Relaxed structures: Fe3Al

The outermost plane of Fe on both faces of a (10-10) film of Fe3Al was replaced by Mn, Ni or Ru. The film has 16 atoms in its cell. They relaxed, at the in-plane lattice that an earlier step gave it.

A (10-10) film of Fe3Al, about 9 Å thick ({10-10} on the underlying hexagonal axes), spin-polarized, relaxed in PBEsol:
16
Lattice="5.1065 0 0 0 4.1146 0 0 0 20.3703" pbc="T T F"
Al 0 3.086 6.479
Fe 2.553 3.086 6.744
Fe 1.318 1.029 7.268
Fe 3.789 1.029 7.268
Fe 1.312 3.086 8.709
Fe 3.794 3.086 8.709
Al 0 1.029 9.447
Fe 2.553 1.029 9.384
Al 2.553 3.086 10.923
Fe 0 3.086 10.986
Fe 1.241 1.029 11.661
Fe 3.866 1.029 11.661
Fe 1.236 3.086 13.102
Fe 3.871 3.086 13.102
Fe 0 1.029 13.626
Al 2.553 1.029 13.891

A (10-10) film of Fe3Al, about 9 Å thick ({10-10} on the underlying hexagonal axes), with Mn for the outermost Fe, spin-polarized, relaxed in PBEsol:
16
Lattice="5.1065 0 0 0 4.1146 0 0 0 20.4159" pbc="T T F"
Al 0 3.086 6.554
Mn 2.553 3.086 6.885
Fe 1.306 1.029 7.317
Fe 3.801 1.029 7.317
Fe 1.292 3.086 8.78
Fe 3.814 3.086 8.78
Fe 2.553 1.029 9.37
Al 0 1.029 9.478
Al 2.553 3.086 10.938
Fe 0 3.086 11.046
Fe 1.261 1.029 11.636
Fe 3.845 1.029 11.636
Fe 1.247 3.086 13.098
Fe 3.859 3.086 13.098
Mn 0 1.029 13.531
Al 2.553 1.029 13.861

A (10-10) film of Fe3Al, about 9 Å thick ({10-10} on the underlying hexagonal axes), with Ni for the outermost Fe, spin-polarized, relaxed in PBEsol:
16
Lattice="5.1065 0 0 0 4.1146 0 0 0 20.4159" pbc="T T F"
Al 0 3.086 6.479
Ni 2.553 3.086 6.664
Fe 1.305 1.029 7.283
Fe 3.801 1.029 7.283
Fe 1.309 3.086 8.713
Fe 3.798 3.086 8.713
Fe 2.553 1.029 9.384
Al 0 1.029 9.488
Al 2.553 3.086 10.928
Fe 0 3.086 11.032
Fe 1.244 1.029 11.703
Fe 3.862 1.029 11.703
Fe 1.248 3.086 13.133
Fe 3.858 3.086 13.133
Ni 0 1.029 13.752
Al 2.553 1.029 13.937

A (10-10) film of Fe3Al, about 9 Å thick ({10-10} on the underlying hexagonal axes), with Ru for the outermost Fe, spin-polarized, relaxed in PBEsol:
16
Lattice="5.1065 0 0 0 4.1146 0 0 0 20.4159" pbc="T T F"
Al 0 3.086 6.454
Ru 2.553 3.086 6.598
Fe 1.321 1.029 7.286
Fe 3.786 1.029 7.286
Fe 1.324 3.086 8.729
Fe 3.783 3.086 8.729
Fe 2.553 1.029 9.408
Al 0 1.029 9.466
Fe 0 3.086 11.008
Al 2.553 3.086 10.95
Fe 1.229 1.029 11.687
Fe 3.877 1.029 11.687
Fe 1.232 3.086 13.13
Fe 3.874 3.086 13.13
Ru 0 1.029 13.818
Al 2.553 1.029 13.962
